Relaxed structures: NiCu

Films of NiCu with (10-10) faces were cut to different thicknesses. Each has the bulk's composition, and bare surfaces. The in-plane lattice was held at the bulk's, and all atoms relaxed.

NiCu (P63/mmc), relaxed in PBEsol:
{"group": "P6_3/mmc", "cell": {"a": 2.469, "c": 8.161}, "sites": [["Cu", "2a", 0, 0, 0], ["Ni", "2c", "1/3", "2/3", 0.25]]}

The (10-10) surface of NiCu (P63/mmc), 4.3 Å film, spin-polarized, relaxed in PBEsol:
8
Lattice="2.4687 0 0 0 8.1614 0 0 0 16.5633" pbc="T T F"
Ni 0 2.04 6.853
Cu 1.234 4.093 7.197
Cu 1.234 8.149 7.197
Ni 0 6.121 7.726
Ni 1.234 2.04 8.837
Cu 0 0.012 9.366
Cu 0 4.068 9.366
Ni 1.234 6.121 9.711

The (10-10) surface of NiCu (P63/mmc), 4.3 Å film, spin-polarized, relaxed in r2SCAN:
8
Lattice="2.4748 0 0 0 8.1885 0 0 0 16.5633" pbc="T T F"
Ni 0 2.047 6.766
Cu 1.237 4.116 7.182
Cu 1.237 8.167 7.182
Ni 0 6.141 7.798
Ni 1.237 2.047 8.766
Cu 0 0.022 9.382
Cu 0 4.073 9.382
Ni 1.237 6.141 9.797

The (10-10) surface of NiCu (P63/mmc), 6.4 Å film, spin-polarized, relaxed in PBEsol:
12
Lattice="2.4687 0 0 0 8.1614 0 0 0 18.7013" pbc="T T F"
Ni 0 2.04 6.767
Cu 1.234 4.101 7.188
Cu 1.234 8.141 7.188
Ni 0 6.121 7.843
Ni 1.234 2.04 8.774
Cu 0 0 9.351
Cu 0 4.081 9.351
Ni 1.234 6.121 9.927
Ni 0 2.04 10.858
Cu 1.234 0.021 11.513
Cu 1.234 4.06 11.513
Ni 0 6.121 11.934

The (10-10) surface of NiCu (P63/mmc), 6.4 Å film, spin-polarized, relaxed in r2SCAN (doubtful):
12
Lattice="2.4748 0 0 0 8.1885 0 0 0 18.7013" pbc="T T F"
Ni 0 2.047 6.726
Cu 1.237 4.118 7.181
Cu 1.237 8.164 7.181
Ni 0 6.141 7.844
Ni 1.237 2.047 8.753
Cu 0 0 9.351
Cu 0 4.094 9.351
Ni 1.237 6.141 9.949
Ni 0 2.047 10.857
Cu 1.237 0.024 11.52
Cu 1.237 4.07 11.52
Ni 0 6.141 11.975

The (10-10) surface of NiCu (P63/mmc), 8.6 Å film, spin-polarized, relaxed in PBEsol:
16
Lattice="2.4687 0 0 0 8.1614 0 0 0 20.8393" pbc="T T F"
Ni 0 2.04 6.743
Cu 1.234 4.108 7.176
Cu 1.234 8.135 7.176
Ni 0 6.121 7.888
Ni 1.234 2.04 8.746
Cu 0 4.084 9.341
Cu 0 8.158 9.341
Ni 1.234 6.121 9.996
Ni 0 2.04 10.843
Cu 1.234 0.004 11.499
Cu 1.234 4.077 11.499
Ni 0 6.121 12.094
Ni 1.234 2.04 12.951
Cu 0 0.027 13.663
Cu 0 4.054 13.663
Ni 1.234 6.121 14.097

The (10-10) surface of NiCu (P63/mmc), 8.6 Å film, spin-polarized, relaxed in r2SCAN (doubtful):
16
Lattice="2.4748 0 0 0 8.1885 0 0 0 20.8393" pbc="T T F"
Ni 0 2.047 6.695
Cu 1.237 4.129 7.158
Cu 1.237 8.154 7.158
Ni 0 6.141 7.89
Ni 1.237 2.047 8.71
Cu 0 4.099 9.336
Cu 0 8.184 9.336
Ni 1.237 6.141 10.008
Ni 0 2.047 10.832
Cu 1.237 0.005 11.503
Cu 1.237 4.089 11.503
Ni 0 6.141 12.129
Ni 1.237 2.047 12.949
Cu 0 0.035 13.681
Cu 0 4.06 13.681
Ni 1.237 6.141 14.144
